Crystal record: Gd2LaAu4Al4 (Immm)

The starting structure is that of La3Pd4Si4 (Immm), with the La on one of its sites replaced by Gd, Pd replaced by Au, and Si replaced by Al.

VASP relaxed the atoms and the lattice in PBE+U, with PBE PAW potentials (Al, La, Gd, Au), a 520 eV cutoff, Gaussian smearing of 0.1 eV, U = 6 eV on Gd f and 7×7×7 k-points along the computed cell's own vectors. The spins are collinear and spin–orbit coupling is left out, so no moment has an orbital part. An atom's moment is the part within a sphere round it, so the atoms' moments needn't add up to the cell's. In a test, a search of spin orders like the one below ended with antiparallel spins for three in four known antiferromagnets, and with parallel ones for seven in eight ferromagnets.

Computing times, on virtual CPUs of a shared Intel Xeon server
Method | k-points | Work | Runs | Total CPU time
PBE+U (VASP) | 7×7×7 | 1 cell of 11 atoms, relaxed | 11 | 91 h
A total includes any relaxation, mostly from another method's geometry, and further runs for band edges, spin states, other properties or references, whose cells and meshes can differ.

A machine-learned potential finds that the relaxed structure, once disturbed, distorts and gains about 6 meV per atom or more. The PBE+U formation energy is against the pure elements, each relaxed by the same method, and has no fitted corrections. In a test on known compounds, such values lay typically 0.05 eV per atom from measured enthalpies, and over 0.18 in one case of ten. It doesn't show whether the crystal is stable against other compounds.

Property | Method and value
Net spin moment of the 11-atom cell | PBE+U gives 14.87 μB
Formation energy | PBE+U gives −0.675 eV/atom
Volume | PBE+U gives 22.15 Å³ per atom

In PBE+U the state given has parallel spins, and no gap or one of under 0.1 eV. Its spins started with sizes of 7 μB on Gd. The crystal was first relaxed from a start with parallel spins, and one other pattern of signs was then tried at that geometry. The first state is the one given. The other had antiparallel spins that cancel, and lay 1 meV per atom of Gd above it. So small a difference leaves the true order open. The relaxation kept the symmetry of the atoms and their starting spins. Any distortions of under 0.02 Å were then averaged out.

The crystal is orthorhombic, Immm (No. 71), with a = 4.081 Å, b = 4.548 Å, c = 26.256 Å. These and the sites are of the conventional cell, and the computed one has 11 atoms.

Element | Site | Position | Spin moment in PBE+U (μB)
Al | 4i | 0, 0, 0.1946 | 0.00
Al | 4j | 0, 1/2, 0.0512 | 0.00
La | 2b | 1/2, 0, 0 | 0.02
Gd | 4i | 0, 0, 0.3514 | 6.95
Au | 4j | 0, 1/2, 0.2441 | 0.00
Au | 4i | 0, 0, 0.0983 | 0.01